Relaxed structures: Sn3GeO8

In Sn3GeO8, one Sn atom in 6 (site 1 of 3) was replaced by Al, Ga or Bi. All runs used one cell of 24 atoms, in which the atoms and the lattice relaxed.

Al substituting for Sn (site 1 of 3) in Sn3GeO8 (Pmmm), 1 in 6, relaxed in PBEsol (VASP):
{"group": "Cmmm", "cell": {"a": 6.206, "b": 13.213, "c": 6.563}, "sites": [["Al", "2d", 0, 0, 0.5], ["Ge", "4g", 0.2471, 0, 0], ["O", "4i", 0, 0.0915, 0], ["O", "4i", 0, 0.4094, 0], ["O", "4j", 0, 0.1454, 0.5], ["O", "4j", 0, 0.3477, 0.5], ["O", "8m", 0.25, 0.25, 0.1947], ["O", "8o", 0.2373, 0, 0.2971], ["Sn", "2c", 0, 0.5, 0.5], ["Sn", "4f", 0.25, 0.25, 0.5], ["Sn", "4i", 0, 0.2501, 0]]}

Ga substituting for Sn (site 1 of 3) in Sn3GeO8 (Pmmm), 1 in 6, relaxed in PBEsol (VASP):
{"group": "Cmmm", "cell": {"a": 6.236, "b": 13.267, "c": 6.582}, "sites": [["Ga", "2d", 0, 0, 0.5], ["Ge", "4g", 0.2483, 0, 0], ["O", "4i", 0, 0.0911, 0], ["O", "4i", 0, 0.4091, 0], ["O", "4j", 0, 0.1484, 0.5], ["O", "4j", 0, 0.3479, 0.5], ["O", "8m", 0.25, 0.25, 0.1942], ["O", "8o", 0.2442, 0, 0.2929], ["Sn", "2c", 0, 0.5, 0.5], ["Sn", "4f", 0.25, 0.25, 0.5], ["Sn", "4i", 0, 0.2497, 0]]}

Bi substituting for Sn (site 1 of 3) in Sn3GeO8 (Pmmm), 1 in 6, relaxed in PBEsol (VASP):
{"group": "Cmmm", "cell": {"a": 6.362, "b": 13.511, "c": 6.672}, "sites": [["Bi", "2d", 0, 0, 0.5], ["Ge", "4g", 0.2468, 0.5, 0], ["O", "4i", 0, 0.0903, 0], ["O", "4i", 0, 0.4083, 0], ["O", "4j", 0, 0.1578, 0.5], ["O", "4j", 0, 0.3486, 0.5], ["O", "8m", 0.25, 0.25, 0.1941], ["O", "8o", 0.2397, 0.5, 0.2868], ["Sn", "2c", 0, 0.5, 0.5], ["Sn", "4f", 0.25, 0.25, 0.5], ["Sn", "4i", 0, 0.2497, 0]]}
